Computed properties of HfTaO4 (I41/a)

This crystal was derived from HfZrO4 (R-3m; itself made from ZrO2 by substitution) by replacing Zr by Ta, then relaxing it anew from a structure of space group I41/a.

Method
VASP relaxed the cell in PBE, with PBE PAW potentials (O, Hf_pv, Ta_pv), a 520 eV cutoff, Gaussian smearing of 0.1 eV. A copy was also relaxed with the machine-learned potential MACE-MPA-0.

Computing times, on virtual CPUs of a shared server
Method | k-points | One run
PBE (VASP) | 9×9×9 | 2.8 min on 4 CPUs
TPSS (VASP) | 9×9×9 | 5.2 min on 8 CPUs
MACE-MPA-0 | n/a | under 1 s on 1 CPU
One run is the wall time to compute the 12-atom cell from scratch, at fixed geometry with those k-points, plus any analysis of its bands, orbitals and charges, which differs between methods.

Structure
The crystal is tetragonal (I41/a). Its primitive cell in POSCAR format:
HfTaO4
1.0
-2.5456 2.5456 5.174
2.5456 -2.5456 5.174
2.5456 2.5456 -5.174
O Ta Hf
8 2 2
Direct
0.6676 0.1901 0.0469
0.6068 0.6293 0.5469
0.8099 0.8568 0.4775
0.3707 0.9176 0.9775
0.3793 0.3324 0.5225
0.9401 0.3932 0.0225
0.0824 0.0599 0.4531
0.1432 0.6207 0.9531
0.5 0.5 0
0.25 0.75 0.5
0 0 0
0.75 0.25 0.5

Stability
At 0 K, MACE-MPA-0 finds it unstable against strain. In PBE another structure, of space group Cmmm, lies 119 meV/atom lower.

Properties
Property | Method and value
Formation energy (eV/atom) | PBE gives −2.887, MACE-MPA-0 gives −3.138
Volume per atom (Å³) | PBE gives 11.18, MACE-MPA-0 gives 11.27

It has no band gap in PBE, and the states at the Fermi level are mainly Ta d.